Relaxed structures: RbKPb2As2

In RbKPb2As2, one Rb atom in 4 was replaced by Sr, Cs or Ba. All runs used one cell of 24 atoms, in which the atoms and the lattice relaxed.

RbKPb2As2 (P3m1), relaxed in r2SCAN (VASP):
{"group": "P3m1", "cell": {"a": 4.327, "c": 12.76}, "sites": [["As", "1a", 0, 0, 0.6638], ["As", "1c", "2/3", "1/3", 0.1782], ["K", "1c", "2/3", "1/3", 0.4993], ["Pb", "1b", "1/3", "2/3", 0.2832], ["Pb", "1b", "1/3", "2/3", 0.7692], ["Rb", "1a", 0, 0, 0.0001]]}

Sr substituting for Rb in RbKPb2As2 (P3m1), 1 in 4, relaxed in r2SCAN (VASP):
{"group": "P3m1", "cell": {"a": 8.739, "c": 12.48}, "sites": [["As", "1a", 0, 0, 0.3474], ["As", "1c", "2/3", "1/3", 0.8259], ["As", "3d", 0.163, 0.326, 0.831], ["As", "3d", 0.5009, 0.0018, 0.3256], ["K", "1c", "2/3", "1/3", 0.4932], ["K", "3d", 0.1713, 0.3426, 0.498], ["Pb", "1b", "1/3", "2/3", 0.2242], ["Pb", "1b", "1/3", "2/3", 0.732], ["Pb", "3d", 0.3146, 0.1573, 0.2265], ["Pb", "3d", 0.3341, 0.1671, 0.72], ["Rb", "3d", 0.5017, 0.0034, 0.0077], ["Sr", "1a", 0, 0, 0.976]]}

Sr substituting for Rb in RbKPb2As2 (P3m1), 1 in 4, relaxed in PBEsol (GPAW):
{"group": "P3m1", "cell": {"a": 8.621, "c": 12.393}, "sites": [["As", "1a", 0, 0, 0.3478], ["As", "1c", "2/3", "1/3", 0.8276], ["As", "3d", 0.1633, 0.3266, 0.8322], ["As", "3d", 0.5012, 0.0023, 0.3258], ["K", "1c", "2/3", "1/3", 0.494], ["K", "3d", 0.1714, 0.3429, 0.498], ["Pb", "1b", "1/3", "2/3", 0.2229], ["Pb", "1b", "1/3", "2/3", 0.7306], ["Pb", "3d", 0.3141, 0.1571, 0.2248], ["Pb", "3d", 0.3341, 0.167, 0.7198], ["Rb", "3d", 0.5016, 0.0031, 0.0073], ["Sr", "1a", 0, 0, 0.9782]]}

Cs substituting for Rb in RbKPb2As2 (P3m1), 1 in 4, relaxed in r2SCAN (VASP):
{"group": "P3m1", "cell": {"a": 8.666, "c": 12.856}, "sites": [["As", "1a", 0, 0, 0.3336], ["As", "1c", "2/3", "1/3", 0.8217], ["As", "3d", 0.0007, 0.5004, 0.3395], ["As", "3d", 0.1688, 0.3376, 0.8183], ["Cs", "1a", 0, 0, 0.0023], ["K", "1c", "2/3", "1/3", 0.5018], ["K", "3d", 0.1652, 0.3305, 0.5006], ["Pb", "1b", "1/3", "2/3", 0.2337], ["Pb", "1b", "1/3", "2/3", 0.7111], ["Pb", "3d", 0.3341, 0.167, 0.7166], ["Pb", "3d", 0.3384, 0.1692, 0.2334], ["Rb", "3d", 0.0007, 0.5004, 0.9985]]}

Cs substituting for Rb in RbKPb2As2 (P3m1), 1 in 4, relaxed in PBEsol (GPAW):
{"group": "P3m1", "cell": {"a": 8.575, "c": 12.716}, "sites": [["As", "1a", 0, 0, 0.3333], ["As", "1c", "2/3", "1/3", 0.823], ["As", "3d", 0.0007, 0.5003, 0.3392], ["As", "3d", 0.1689, 0.3378, 0.8201], ["Cs", "1a", 0, 0, 0.001], ["K", "1c", "2/3", "1/3", 0.5017], ["K", "3d", 0.1652, 0.3304, 0.5003], ["Pb", "1b", "1/3", "2/3", 0.2323], ["Pb", "1b", "1/3", "2/3", 0.7111], ["Pb", "3d", 0.3337, 0.1669, 0.7169], ["Pb", "3d", 0.3381, 0.1691, 0.2318], ["Rb", "3d", 0.0004, 0.5002, 0.9992]]}

Ba substituting for Rb in RbKPb2As2 (P3m1), 1 in 4, relaxed in r2SCAN (VASP):
{"group": "P3m1", "cell": {"a": 8.766, "c": 12.534}, "sites": [["As", "1a", 0, 0, 0.34], ["As", "1c", "2/3", "1/3", 0.8255], ["As", "3d", 0.1655, 0.3311, 0.8278], ["As", "3d", 0.5008, 0.0015, 0.3298], ["Ba", "1a", 0, 0, 0.9815], ["K", "1c", "2/3", "1/3", 0.4956], ["K", "3d", 0.1685, 0.3371, 0.4973], ["Pb", "1b", "1/3", "2/3", 0.2274], ["Pb", "1b", "1/3", "2/3", 0.7252], ["Pb", "3d", 0.324, 0.162, 0.2282], ["Pb", "3d", 0.3347, 0.1673, 0.7203], ["Rb", "3d", 0.5012, 0.0023, 0.0065]]}

Ba substituting for Rb in RbKPb2As2 (P3m1), 1 in 4, relaxed in PBEsol (GPAW):
{"group": "P3m1", "cell": {"a": 8.651, "c": 12.448}, "sites": [["As", "1a", 0, 0, 0.3402], ["As", "1c", "2/3", "1/3", 0.8276], ["As", "3d", 0.1661, 0.3323, 0.8293], ["As", "3d", 0.5009, 0.0017, 0.3297], ["Ba", "1a", 0, 0, 0.9826], ["K", "1c", "2/3", "1/3", 0.496], ["K", "3d", 0.1686, 0.3371, 0.4973], ["Pb", "1b", "1/3", "2/3", 0.2258], ["Pb", "1b", "1/3", "2/3", 0.7239], ["Pb", "3d", 0.3236, 0.1618, 0.2264], ["Pb", "3d", 0.3343, 0.1672, 0.7206], ["Rb", "3d", 0.5011, 0.0022, 0.0064]]}
